Computed properties of LaZnNb2O7Cl (P4/mmm)

This crystal was derived from LaCuNb2O7Cl (P4/mmm) by replacing Cu by Zn.

Method
Structure relaxed by r2SCAN in the program VASP. Also run on that structure: the hybrid HSE06 (VASP). Relaxed separately: PBEsol (VASP) and the machine-learned potential PET-OMat-S.

Computing times, on virtual CPUs of a shared AMD EPYC server
Method | k-points | One run
r2SCAN (VASP) | 9×9×3 | not given
r2SCAN (GPAW) | 9×9×3 | 23 min on 8 CPUs
PBEsol (VASP) | 9×9×3 | not given
r2SCAN-L (VASP) | 9×9×3 | not given
TPSS (VASP) | 9×9×3 | not given
HSE06 (VASP) | 5×5×2 | not given
HSE06+BSE (VASP) | 7×7×2 | not given
PET-OMat-S | n/a | under 1 s on 1 CPU
One run is the wall time to compute the 12-atom cell from scratch, at fixed geometry with those k-points, plus any analysis of its bands, orbitals and charges, which differs between methods. The time of a method with +BSE in its name includes its semilocal bands and screening, but not the run whose gap it borrows.

A machine-learned potential finds that this structure, once disturbed, distorts and gains at least 21 meV per atom.

Structure
{"space_group": "P4/mmm (No. 123)", "abc_angstrom": [3.867, 3.867, 11.86], "angles": [90, 90, 90], "sites": [["O", "1c", 0.5, 0.5, 0], ["O", "2h", 0.5, 0.5, 0.3419], ["O", "4i", 0, 0.5, 0.1548], ["Cl", "1b", 0, 0, 0.5], ["Zn", "1d", 0.5, 0.5, 0.5], ["Nb", "2h", 0.5, 0.5, 0.1919], ["La", "1a", 0, 0, 0]]}

Nb has 6 O at 1.78 to 2.28 Å; Zn has 4 Cl at 2.73 and 2 O at 1.88 Å.

Properties
Property | Method and value
Band gap (eV) | r2SCAN gives 2.05, HSE06 gives 3.00, PBEsol gives 1.47
Formation energy (eV/atom) | r2SCAN gives −2.875, PBEsol gives −2.672
Volume per atom (Å³) | r2SCAN gives 14.78, PBEsol gives 14.61, PET-OMat-S gives 15.33
Bulk modulus (GPa) | PET-OMat-S gives 136
Harmonic-mean electron mass (m_e) | r2SCAN gives 0.537, PBEsol gives 0.491

In r2SCAN the gap is indirect; the valence edge is mainly O p; the conduction edge is mainly Nb d. Excitons were added by the Bethe-Salpeter equation (HSE06+BSE, in VASP), on r2SCAN bands moved rigidly to the gap of HSE06. The equation's k-mesh and limited bands can put its refractive index 5% off, or 10% near the absorption edge. HSE06's gap is often 1 to 3 eV too narrow in a wide-gap crystal, and about 1 eV in a thin film, which puts the excitons too low by as much, and an index up to 15% too high. In HSE06+BSE, the mean refractive index at 589 nm is 2.20.

Stability
At 0 K, PET-OMat-S finds it unstable, with imaginary vibration at the zone centre (down to 121i cm⁻¹).